Relaxed structures: FrICl2

In FrICl2, a fraction x of the Fr atoms was replaced by Cs. Every composition used one cell of 12 atoms with 3 of these sites, and the atoms and the lattice relaxed.

FrICl2 (R-3m), relaxed in MS0 (VASP):
{"group": "R-3m", "cell": {"a": 6.512, "c": 12.535}, "sites": [["Cl", "6c", 0, 0, 0.2966], ["Fr", "3a", 0, 0, 0], ["I", "3b", 0, 0, 0.5]]}

FrICl2 (started in R-3m), relaxed in HSE06 (VASP):
{"group": "C2/m", "cell": {"a": 9.183, "b": 6.568, "c": 5.642, "beta": 113.41}, "sites": [["Cl", "4i", 0.202, 0.5, 0.2978], ["Fr", "2a", 0, 0, 0], ["I", "2d", 0, 0.5, 0.5]]}

Fr2CsI3Cl6 (C2/m), relaxed in PBEsol (our DFT code):
{"group": "C2/m", "cell": {"a": 16.84, "b": 6.28, "c": 8.336, "beta": 107.12}, "sites": [["Cl", "4i", 0.0288, 0.5, 0.2317], ["Cl", "4i", 0.1363, 0, 0.4265], ["Cl", "4i", 0.1952, 0, 0.9014], ["Cs", "2a", 0, 0, 0], ["Fr", "4i", 0.1664, 0.5, 0.6657], ["I", "2c", 0, 0, 0.5], ["I", "4i", 0.1668, 0.5, 0.1656]]}

Fr2CsI3Cl6 (C2/m), relaxed in MS0 (VASP):
{"group": "C2/m", "cell": {"a": 17.13, "b": 6.486, "c": 8.577, "beta": 106.53}, "sites": [["Cl", "4i", 0.0308, 0.5, 0.2316], ["Cl", "4i", 0.1345, 0, 0.428], ["Cl", "4i", 0.197, 0, 0.8998], ["Cs", "2a", 0, 0, 0], ["Fr", "4i", 0.1665, 0.5, 0.6658], ["I", "2c", 0, 0, 0.5], ["I", "4i", 0.1669, 0.5, 0.1661]]}

Fr2CsI3Cl6 (C2/m), relaxed in r2SCAN+D4 (our DFT code):
{"group": "C2/m", "cell": {"a": 16.947, "b": 6.354, "c": 8.423, "beta": 106.91}, "sites": [["Cl", "4i", 0.0289, 0.5, 0.2314], ["Cl", "4i", 0.1361, 0, 0.4263], ["Cl", "4i", 0.1951, 0, 0.9015], ["Cs", "2a", 0, 0, 0], ["Fr", "4i", 0.1664, 0.5, 0.6656], ["I", "2c", 0, 0, 0.5], ["I", "4i", 0.1669, 0.5, 0.1653]]}

Fr2CsI3Cl6 (C2/m), relaxed in HSE06 (VASP):
{"group": "C2/m", "cell": {"a": 17.149, "b": 6.534, "c": 8.627, "beta": 106.34}, "sites": [["Cl", "4i", 0.0318, 0.5, 0.2309], ["Cl", "4i", 0.1333, 0, 0.4275], ["Cl", "4i", 0.1976, 0, 0.8986], ["Cs", "2a", 0, 0, 0], ["Fr", "4i", 0.1664, 0.5, 0.6657], ["I", "2c", 0, 0, 0.5], ["I", "4i", 0.1669, 0.5, 0.1663]]}

FrCs2I3Cl6 (C2/m), relaxed in PBEsol (our DFT code):
{"group": "C2/m", "cell": {"a": 16.826, "b": 6.251, "c": 8.305, "beta": 107.27}, "sites": [["Cl", "4i", 0.0297, 0.5, 0.2394], ["Cl", "4i", 0.1387, 0, 0.4358], ["Cl", "4i", 0.1966, 0, 0.9031], ["Cs", "4i", 0.1669, 0.5, 0.6676], ["Fr", "2a", 0, 0, 0], ["I", "2c", 0, 0, 0.5], ["I", "4i", 0.1665, 0.5, 0.1677]]}

FrCs2I3Cl6 (C2/m), relaxed in HSE06 (VASP):
{"group": "C2/m", "cell": {"a": 17.093, "b": 6.51, "c": 8.596, "beta": 106.36}, "sites": [["Cl", "4i", 0.0318, 0.5, 0.2381], ["Cl", "4i", 0.1362, 0, 0.437], ["Cl", "4i", 0.1993, 0, 0.902], ["Cs", "4i", 0.1669, 0.5, 0.6673], ["Fr", "2a", 0, 0, 0], ["I", "2c", 0, 0, 0.5], ["I", "4i", 0.1663, 0.5, 0.1678]]}

CsICl2 (R-3m), relaxed in MS0 (VASP):
{"group": "R-3m", "cell": {"a": 6.438, "c": 12.514}, "sites": [["Cl", "6c", 0, 0, 0.2963], ["Cs", "3a", 0, 0, 0], ["I", "3b", 0, 0, 0.5]]}

CsICl2 (R-3m), relaxed in r2SCAN+D4 (our DFT code):
{"group": "R-3m", "cell": {"a": 6.296, "c": 12.368}, "sites": [["Cl", "6c", 0, 0, 0.2933], ["Cs", "3a", 0, 0, 0], ["I", "3b", 0, 0, 0.5]]}
